Crystal record: TbIn2Ga (Fm-3m)

TbIn2Ga was modelled from TbAg2Ga (Fm-3m; itself made from TbAg2Al by substitution) by replacing Ag by In.

VASP relaxed the cell in PBEsol, with PBE PAW potentials (Ga_d, In_d, Tb), a 500 eV cutoff, Gaussian smearing of 0.1 eV. A copy was also relaxed with the machine-learned potential MACE-MPA-0.

Computing times, on virtual CPUs of a shared server
Method | k-points | One run
PBEsol (VASP) | 9×9×9 | 5.8 min on 6 CPUs
MACE-MPA-0 | n/a | under 1 s on 1 CPU
One run is the wall time to compute the 4-atom cell from scratch, at fixed geometry with those k-points, plus any analysis of its bands, orbitals and charges, which differs between methods.

A machine-learned potential finds that this structure, once disturbed, distorts and gains at least 259 meV per atom. The density of states is a broadened average over interpolated bands, and can be 20% or more from the value at the Fermi level itself. PBEsol: Without U the 4f levels lie too near the Fermi level. The Fermi velocity is from interpolated bands, which at times puts it 10 to 20% too low. The spins were started parallel, and another order may lie lower.

The crystal is cubic, Fm-3m (No. 225), with a = 7.231 Å. Its sites are Ga 4b (0, 0, 1/2); In 8c (1/4, 1/4, 1/4); Tb 4a (0, 0, 0).

Formation energy (eV/atom): PBEsol gives −0.210, MACE-MPA-0 gives −0.148
Spin moment per atom (μB): PBEsol gives 1.44
Volume per atom (Å³): PBEsol gives 23.63, MACE-MPA-0 gives 25.54
Density of states at E_F (states/eV per atom): PBEsol gives 2.02
Mean Fermi velocity (10⁵ m/s): PBEsol gives 2.2

It has no band gap in PBEsol, and the states at the Fermi level are mainly Tb f. With 12×12×12 k-points in place of 9×9×9, PBEsol gives a formation energy of −0.177 eV/atom, a density of states at E_F of 3.06 states/eV per atom and a mean Fermi velocity of 1.5 × 10⁵ m/s.

At 0 K, MACE-MPA-0 finds it unstable against strain.